Relaxed structures: ThHg3

In ThHg3, one Hg atom in 18 was replaced by Ag, In or Au. All runs used one cell of 24 atoms, in which the atoms and the lattice relaxed.

ThHg3 (P63/mmc), relaxed in r2SCAN:
{"group": "P6_3/mmc", "cell": {"a": 6.799, "c": 4.971}, "sites": [["Hg", "6h", 0.1611, 0.3223, 0.25], ["Th", "2d", "1/3", "2/3", 0.75]]}

ThHg3 (P63/mmc), relaxed in PBEsol:
{"group": "P6_3/mmc", "cell": {"a": 6.707, "c": 4.919}, "sites": [["Hg", "6h", 0.161, 0.322, 0.25], ["Th", "2d", "1/3", "2/3", 0.75]]}

ThHg3 (P63/mmc), relaxed in HSE06:
{"group": "P6_3/mmc", "cell": {"a": 6.783, "c": 4.985}, "sites": [["Hg", "6h", 0.1611, 0.3223, 0.75], ["Th", "2c", "1/3", "2/3", 0.25]]}

Ag substituting for Hg in ThHg3 (P63/mmc), 1 in 18, relaxed in r2SCAN:
24
Lattice="6.8121 0 4.9422 -3.4085 5.8683 4.9455 -3.4085 -5.8683 4.9455" pbc="T T T"
Hg -1.603 -0.985 3.748
Hg 1.612 -0.974 3.74
Hg -0.002 1.889 3.711
Hg -1.72 -4.852 6.195
Th -3.433 -1.957 6.166
Th 3.429 -1.957 6.195
Ag -0.002 -1.838 6.181
Hg -1.623 0.901 6.179
Hg 1.619 0.901 6.182
Hg 5.172 0.929 6.2
Th -0.002 3.923 6.181
Hg -3.387 4.004 6.16
Hg -1.616 -0.974 8.622
Hg 1.599 -0.985 8.613
Th -3.415 1.965 8.63
Hg 1.743 4.937 8.646
Hg 3.404 -4.015 8.652
Th 0.002 -3.903 8.676
Hg -5.155 -0.931 8.661
Hg -0.002 1.889 8.65
Th 3.404 1.949 8.652
Hg -0.026 -1.864 11.147
Hg 1.636 0.929 11.103
Hg -1.693 1.016 11.111

Ag substituting for Hg in ThHg3 (P63/mmc), 1 in 18, relaxed in PBEsol:
24
Lattice="6.7116 0 4.8953 -3.3578 5.7933 4.8981 -3.3578 -5.7933 4.8981" pbc="T T T"
Hg -1.579 -0.965 3.707
Hg 1.59 -0.954 3.701
Hg 0 1.87 3.673
Hg -1.695 -4.797 6.132
Th -3.375 -1.931 6.108
Th 3.372 -1.931 6.135
Ag -0.002 -1.84 6.121
Hg -1.592 0.887 6.118
Hg 1.589 0.887 6.125
Hg 5.1 0.919 6.138
Th -0.002 3.87 6.121
Hg -3.339 3.952 6.102
Hg -1.593 -0.954 8.542
Hg 1.575 -0.965 8.536
Th -3.361 1.94 8.545
Hg 3.354 -3.956 8.569
Th 0 -3.853 8.595
Hg -5.082 -0.92 8.576
Hg -0.004 1.87 8.57
Th 3.354 1.925 8.569
Hg 1.72 4.874 8.565
Hg -0.022 -1.841 11.038
Hg 1.608 0.919 11
Hg -1.666 0.996 11.009

Ag substituting for Hg in ThHg3 (P63/mmc), 1 in 18, relaxed in HSE06:
24
Lattice="6.8097 0 4.9434 -3.4067 5.8621 4.9459 -3.4067 -5.8621 4.9459" pbc="T T T"
Hg -1.602 -0.983 3.746
Hg 1.609 -0.965 3.735
Hg 0.002 1.884 3.71
Hg -1.719 -4.846 6.193
Th -3.436 -1.95 6.173
Ag -0.002 -1.86 6.181
Th 3.433 -1.95 6.19
Hg -1.616 0.895 6.175
Hg 1.613 0.895 6.188
Hg 5.182 0.927 6.203
Th -0.002 3.914 6.181
Hg -3.384 4.004 6.163
Hg -1.612 -0.965 8.628
Hg 1.599 -0.983 8.617
Th -3.411 1.957 8.62
Hg 1.752 4.935 8.643
Hg 3.403 -4 8.653
Th 0.001 -3.905 8.689
Hg -5.161 -0.927 8.665
Hg -0.006 1.884 8.652
Th 3.403 1.951 8.653
Hg -0.025 -1.859 11.146
Hg 1.624 0.927 11.103
Hg -1.691 1.016 11.116

In substituting for Hg in ThHg3 (P63/mmc), 1 in 18, relaxed in r2SCAN:
24
Lattice="6.8086 0 4.9843 -3.401 5.884 4.9798 -3.401 -5.884 4.9798" pbc="T T T"
Hg -1.667 -0.968 3.729
Hg 1.66 -0.974 3.727
Hg 0.004 1.879 3.734
Hg -1.73 -4.921 6.227
Th -3.391 -1.968 6.233
Th 3.397 -1.968 6.221
In 0.003 -1.756 6.227
Hg -1.646 0.956 6.22
Hg 1.652 0.956 6.233
Hg 5.154 0.95 6.234
Th 0.003 3.912 6.227
Hg -3.406 3.999 6.227
Hg 3.407 -4.013 8.719
Th 0.002 -3.936 8.729
Hg -5.156 -0.956 8.72
Hg -1.655 -0.974 8.726
Hg 1.672 -0.968 8.724
Th -3.397 1.948 8.704
Hg 0.002 1.879 8.719
Th 3.407 1.967 8.719
Hg 1.76 4.928 8.713
Hg 0.011 -1.885 11.206
Hg -1.666 0.963 11.206
Hg 1.66 0.95 11.203

In substituting for Hg in ThHg3 (P63/mmc), 1 in 18, relaxed in PBEsol:
24
Lattice="6.7178 0 4.9337 -3.3564 5.8014 4.9303 -3.3564 -5.8014 4.9303" pbc="T T T"
Hg -1.645 -0.952 3.697
Hg 1.636 -0.956 3.691
Hg 0.004 1.85 3.698
Hg -1.708 -4.852 6.166
Th -3.356 -1.94 6.174
Th 3.36 -1.94 6.155
In 0.002 -1.748 6.164
Hg -1.625 0.944 6.157
Hg 1.63 0.944 6.171
Hg 5.091 0.932 6.174
Hg -3.36 3.944 6.167
Th 0.002 3.858 6.164
Hg 3.361 -3.952 8.631
Th 0.003 -3.883 8.646
Hg -1.631 -0.956 8.637
Hg 1.65 -0.952 8.632
Hg -5.093 -0.939 8.636
Th -3.355 1.918 8.613
Hg 0 1.85 8.63
Th 3.361 1.939 8.631
Hg 1.741 4.863 8.622
Hg 0.008 -1.857 11.092
Hg -1.644 0.949 11.093
Hg 1.631 0.932 11.089

In substituting for Hg in ThHg3 (P63/mmc), 1 in 18, relaxed in HSE06:
24
Lattice="6.7869 0 4.9951 -3.3904 5.8783 4.991 -3.3904 -5.8783 4.991" pbc="T T T"
Hg -1.659 -0.96 3.736
Hg 1.65 -0.967 3.735
Hg 0.003 1.88 3.744
Hg -1.733 -4.92 6.242
Th -3.381 -1.967 6.249
Th 3.386 -1.967 6.232
In 0.002 -1.769 6.24
Hg 5.137 0.946 6.246
Hg -1.639 0.955 6.236
Hg 1.644 0.955 6.245
Th 0.002 3.912 6.24
Hg -3.396 3.988 6.243
Hg 3.396 -4.001 8.738
Th 0.002 -3.932 8.744
Hg -5.144 -0.953 8.74
Hg -1.645 -0.967 8.746
Hg 1.664 -0.96 8.745
Th -3.388 1.946 8.728
Hg 0.002 1.88 8.736
Th 3.396 1.966 8.738
Hg 1.759 4.925 8.732
Hg 0.011 -1.89 11.229
Hg 1.654 0.946 11.23
Hg -1.652 0.958 11.23

Au substituting for Hg in ThHg3 (P63/mmc), 1 in 18, relaxed in r2SCAN:
24
Lattice="6.7494 0 4.9485 -3.3733 5.923 4.9465 -3.3733 -5.923 4.9465" pbc="T T T"
Hg -1.58 -0.917 3.698
Hg 1.597 -0.934 3.735
Hg -0.013 1.963 3.711
Hg -1.826 -5.03 6.182
Th -3.313 -1.967 6.155
Au 0.001 -2.015 6.184
Th 3.316 -1.967 6.213
Hg -1.608 0.944 6.208
Hg 1.61 0.944 6.159
Hg 5.093 0.961 6.154
Hg -3.383 3.952 6.188
Th 0.001 3.985 6.184
Th -0.001 -3.903 8.555
Hg -5.114 -0.958 8.625
Hg -1.594 -0.934 8.633
Hg 3.376 -3.998 8.658
Hg 1.582 -0.917 8.67
Hg 0.015 1.963 8.657
Th 3.376 1.961 8.658
Hg 1.743 4.965 8.69
Th -3.37 2.02 8.76
Hg 0.012 -1.971 11.127
Hg -1.545 0.893 11.132
Hg 1.659 0.961 11.162

Au substituting for Hg in ThHg3 (P63/mmc), 1 in 18, relaxed in PBEsol:
24
Lattice="6.6604 0 4.8981 -3.33 5.8355 4.8979 -3.33 -5.8355 4.8979" pbc="T T T"
Hg -1.564 -0.907 3.665
Hg 1.582 -0.924 3.695
Hg -0.013 1.92 3.673
Hg -1.793 -4.948 6.121
Au 0 -1.951 6.122
Th -3.277 -1.943 6.095
Hg -1.59 0.929 6.146
Hg 1.59 0.929 6.099
Hg 5.022 0.946 6.094
Hg -3.34 3.908 6.127
Th 0 3.917 6.122
Th 3.278 -1.943 6.15
Th -0.003 -3.847 8.479
Hg -5.046 -0.944 8.544
Hg -1.582 -0.924 8.55
Hg 3.33 -3.953 8.571
Hg 1.564 -0.907 8.58
Hg 0.013 1.92 8.572
Th 3.33 1.936 8.571
Hg 1.716 4.891 8.599
Th -3.327 1.988 8.664
Hg 0.011 -1.927 11.016
Hg -1.536 0.887 11.022
Hg 1.638 0.946 11.049

Au substituting for Hg in ThHg3 (P63/mmc), 1 in 18, relaxed in HSE06:
24
Lattice="6.765 0 4.9486 -3.3801 5.8956 4.9454 -3.3801 -5.8956 4.9454" pbc="T T T"
Hg -1.59 -0.93 3.71
Hg 1.606 -0.936 3.734
Hg -0.009 1.923 3.71
Hg -1.796 -4.975 6.183
Th -3.343 -1.962 6.159
Au 0.002 -1.983 6.183
Th 3.347 -1.962 6.207
Hg -1.61 0.928 6.198
Hg 1.614 0.928 6.168
Hg 5.113 0.953 6.167
Hg -3.385 3.974 6.18
Th 0.002 3.956 6.183
Th 0 -3.887 8.587
Hg -5.119 -0.947 8.634
Hg -1.602 -0.936 8.632
Hg 3.384 -4.006 8.657
Hg 1.594 -0.93 8.656
Hg 0.013 1.923 8.656
Th -3.376 2.008 8.725
Th 3.384 1.959 8.657
Hg 1.742 4.949 8.677
Hg 0.009 -1.921 11.132
Hg -1.58 0.92 11.129
Hg 1.656 0.953 11.148
